Computed properties of Y3LuO8 (Cm)

This crystal was modelled from YO2 (C2/m) by replacing 25% of the Y by Lu in an ordered pattern.

r2SCAN: meta-GGA DFT (our DFT code), gave the structure
HSE06: hybrid DFT (VASP), at the r2SCAN geometry
PBEsol: plane-wave DFT (our DFT code), relaxed for itself

Computing times, on virtual CPUs of a shared AMD EPYC server
Method | k-points | One run
r2SCAN (our DFT code) | 7×4×7 | 1.9 min on 1 CPU
PBEsol (our DFT code) | 7×4×7 | 79 s on 1 CPU
r2SCAN+D3(BJ)-ATM (our DFT code) | 7×4×7 | 58 s on 1 CPU
mTASK (VASP) | 7×4×7 | not given
PBEsol0+SOC (our DFT code) | 4×2×4 | 6.1 min on 2 CPUs
HSE06 (VASP) | 4×2×4 | not given
One run is the wall time to compute the 12-atom cell from scratch, at fixed geometry with those k-points, plus any analysis of its bands, orbitals and charges, which differs between methods.

data_Y3LuO8
_symmetry_space_group_name_H-M 'Cm'
_symmetry_Int_Tables_number 8
_cell_length_a 13.357
_cell_length_b 3.692
_cell_length_c 6.755
_cell_angle_alpha 90
_cell_angle_beta 113.9
_cell_angle_gamma 90
loop_
_atom_site_label
_atom_site_fract_x
_atom_site_fract_y
_atom_site_fract_z
O1 0.5719 0 0.7191
O2 0.0714 0 0.2182
O3 0.9265 0 0.7835
O4 0.4252 0 0.2748
O5 0.7263 0 0.1313
O6 0.2221 0 0.6332
O7 0.7764 0 0.3694
O8 0.2797 0 0.8715
Lu1 0.887 0 0.0685
Y1 0.3844 0 0.5694
Y2 0.6134 0 0.4301
Y3 0.1157 0 0.931

Y has 7 O at 2.23 to 2.41 Å; Lu has 7 O at 2.19 to 2.38 Å.

At 0 K, r2SCAN finds no imaginary vibration at the zone centre.

Property | r2SCAN | HSE06 | PBEsol
Band gap (eV) | 4.41 | 5.83 | 3.77
Formation energy (eV/atom) | −3.231 | n/a | −3.047
Volume per atom (Å³) | 12.69 | n/a | 12.47
Mean static permittivity | 11.2 | n/a | 11.6
Bulk modulus (GPa) | n/a | n/a | 159
Mean electronic permittivity | 3.90 | n/a | 4.26

In r2SCAN the gap is direct in this ordered cell; the valence edge is mainly O p; the conduction edge is mainly O p and Y d.